Relaxed structures: NbRu2IrO8

Hydrostatic pressure was applied to NbRu2IrO8. The atoms and the lattice relaxed at each pressure.

NbRu2IrO8 (Imm2), unstable to distortion according to a learned potential, relaxed in PBEsol:
{"group": "Imm2", "cell": {"a": 6.453, "b": 6.591, "c": 6.072}, "sites": [["Ir", "2b", 0, 0.5, 0.7529], ["Nb", "2a", 0, 0, 0.9875], ["O", "4c", 0.1916, 0.5, 0.4997], ["O", "4c", 0.2001, 0.5, 0.0037], ["O", "4d", 0, 0.1974, 0.246], ["O", "4d", 0, 0.2056, 0.7564], ["Ru", "2a", 0, 0, 0.5019], ["Ru", "2b", 0, 0.5, 0.2462]]}

NbRu2IrO8 (Imm2), unstable to distortion according to a learned potential, relaxed in r2SCAN+D3(BJ)-ATM:
{"group": "Imm2", "cell": {"a": 6.446, "b": 6.565, "c": 6.143}, "sites": [["Ir", "2b", 0, 0.5, 0.7529], ["Nb", "2a", 0, 0, 0.9969], ["O", "4c", 0.192, 0.5, 0.5006], ["O", "4c", 0.1988, 0.5, 0.0019], ["O", "4d", 0, 0.1996, 0.7564], ["O", "4d", 0, 0.1999, 0.2439], ["Ru", "2a", 0, 0, 0.4978], ["Ru", "2b", 0, 0.5, 0.2469]]}

NbRu2IrO8 (Imm2), at 2.5 GPa, relaxed in r2SCAN:
{"group": "Imm2", "cell": {"a": 6.433, "b": 6.551, "c": 6.138}, "sites": [["Ir", "2b", 0, 0.5, 0.7529], ["Nb", "2a", 0, 0, 0.9981], ["O", "4c", 0.192, 0.5, 0.5005], ["O", "4c", 0.1988, 0.5, 0.0018], ["O", "4d", 0, 0.1991, 0.756], ["O", "4d", 0, 0.2003, 0.2439], ["Ru", "2a", 0, 0, 0.4976], ["Ru", "2b", 0, 0.5, 0.2469]]}

NbRu2IrO8 (Imm2), at 2.5 GPa, relaxed in PBEsol:
{"group": "Imm2", "cell": {"a": 6.435, "b": 6.562, "c": 6.057}, "sites": [["Ir", "2b", 0, 0.5, 0.7533], ["Nb", "2a", 0, 0, 0.0121], ["O", "4c", 0.1916, 0.5, 0.4997], ["O", "4c", 0.2004, 0.5, 0.0007], ["O", "4d", 0, 0.1959, 0.7533], ["O", "4d", 0, 0.2073, 0.2435], ["Ru", "2a", 0, 0, 0.4932], ["Ru", "2b", 0, 0.5, 0.2469]]}

NbRu2IrO8 (Imm2), at 2.5 GPa, relaxed in r2SCAN+D3(BJ)-ATM:
{"group": "Imm2", "cell": {"a": 6.423, "b": 6.541, "c": 6.132}, "sites": [["Ir", "2b", 0, 0.5, 0.7529], ["Nb", "2a", 0, 0, 0.9983], ["O", "4c", 0.192, 0.5, 0.5005], ["O", "4c", 0.1988, 0.5, 0.0018], ["O", "4d", 0, 0.1991, 0.7558], ["O", "4d", 0, 0.2004, 0.244], ["Ru", "2a", 0, 0, 0.4975], ["Ru", "2b", 0, 0.5, 0.2469]]}

NbRu2IrO8 (Imm2), at 5 GPa, relaxed in r2SCAN:
{"group": "Imm2", "cell": {"a": 6.411, "b": 6.527, "c": 6.128}, "sites": [["Ir", "2b", 0, 0.5, 0.7529], ["Nb", "2a", 0, 0, 0.9982], ["O", "4c", 0.1919, 0.5, 0.5005], ["O", "4c", 0.1987, 0.5, 0.0018], ["O", "4d", 0, 0.199, 0.7557], ["O", "4d", 0, 0.2004, 0.2442], ["Ru", "2a", 0, 0, 0.4976], ["Ru", "2b", 0, 0.5, 0.2469]]}

NbRu2IrO8 (Imm2), at 5 GPa, relaxed in PBEsol:
{"group": "Imm2", "cell": {"a": 6.408, "b": 6.546, "c": 6.049}, "sites": [["Ir", "2b", 0, 0.5, 0.7528], ["Nb", "2a", 0, 0, 0.9871], ["O", "4c", 0.1917, 0.5, 0.4999], ["O", "4c", 0.2001, 0.5, 0.0037], ["O", "4d", 0, 0.1974, 0.2465], ["O", "4d", 0, 0.2057, 0.7557], ["Ru", "2a", 0, 0, 0.5021], ["Ru", "2b", 0, 0.5, 0.2462]]}

NbRu2IrO8 (Imm2), at 5 GPa, relaxed in r2SCAN+D3(BJ)-ATM:
{"group": "Imm2", "cell": {"a": 6.402, "b": 6.518, "c": 6.121}, "sites": [["Ir", "2b", 0, 0.5, 0.7529], ["Nb", "2a", 0, 0, 0.9987], ["O", "4c", 0.192, 0.5, 0.5005], ["O", "4c", 0.1987, 0.5, 0.0017], ["O", "4d", 0, 0.1988, 0.7555], ["O", "4d", 0, 0.2006, 0.2443], ["Ru", "2a", 0, 0, 0.4975], ["Ru", "2b", 0, 0.5, 0.247]]}

NbRu2IrO8 (Imm2), at 10 GPa, relaxed in PBEsol:
{"group": "Imm2", "cell": {"a": 6.372, "b": 6.498, "c": 6.026}, "sites": [["Ir", "2b", 0, 0.5, 0.7532], ["Nb", "2a", 0, 0, 0.0121], ["O", "4c", 0.1917, 0.5, 0.4994], ["O", "4c", 0.2003, 0.5, 0.0008], ["O", "4d", 0, 0.1959, 0.7527], ["O", "4d", 0, 0.2073, 0.2445], ["Ru", "2a", 0, 0, 0.4932], ["Ru", "2b", 0, 0.5, 0.2469]]}

NbRu2IrO8 (Imm2), at 10 GPa, relaxed in r2SCAN+D3(BJ)-ATM:
{"group": "Imm2", "cell": {"a": 6.361, "b": 6.475, "c": 6.102}, "sites": [["Ir", "2b", 0, 0.5, 0.7529], ["Nb", "2a", 0, 0, 0.9995], ["O", "4c", 0.1919, 0.5, 0.5004], ["O", "4c", 0.1987, 0.5, 0.0017], ["O", "4d", 0, 0.1984, 0.7548], ["O", "4d", 0, 0.2009, 0.2447], ["Ru", "2a", 0, 0, 0.4973], ["Ru", "2b", 0, 0.5, 0.247]]}
